Crystal record: Nb3W3PtAl (R3)

Nb3W3PtAl was built from Nb3Mo3PtAl (R3; itself made from Mo3Al by substitution) by replacing Mo by W.

r2SCAN: meta-GGA DFT (VASP), gave the structure
SevenNet-l3i5: machine-learned potential, relaxed for itself
revPBE: plane-wave DFT (Quantum ESPRESSO), relaxed for itself

Computing times, on virtual CPUs of a shared server
Method | k-points | One run
r2SCAN (VASP) | 8×8×8 | not given
r2SCAN (GPAW) | 8×8×8 | 4.6 min on 8 CPUs
revPBE (Quantum ESPRESSO) | 8×8×8 | not given
SCAN (VASP) | 8×8×8 | not given
SevenNet-l3i5 | n/a | under 1 s on 1 CPU
One run is the wall time to compute the 8-atom cell from scratch, at fixed geometry with those k-points, plus any analysis of its bands, orbitals and charges, which differs between methods.

The density of states is a broadened average over interpolated bands, and can be 20% or more from the value at the Fermi level itself. The k-mesh alone can make changes of about 3% in the density of states, so its trend here is hardly resolved.

The crystal is trigonal, R3 (No. 146, hexagonal axes), with a = 7.209 Å, c = 8.741 Å. Its sites are Al 3a (0, 0, 0.002); Nb 9b (0.4099, 0.3330, 0.081); W 9b (0.2529, 0.0066, 0.252); Pt 3a (0, 0, 0.500).

Method | Formation energy (eV/atom) | Volume per atom (Å³) | Bulk modulus (GPa) | Density of states at E_F (states/eV per atom)
r2SCAN | −0.176 | 16.39 | n/a | 1.12
SevenNet-l3i5 | −0.224 | 16.71 | 202 | n/a
revPBE | −0.155 | 16.72 | n/a | 1.25

It has no band gap in r2SCAN, and the states at the Fermi level are mainly W d and Nb d.

At 0 K, SevenNet-l3i5 finds no imaginary vibration in a supercell of 64 atoms.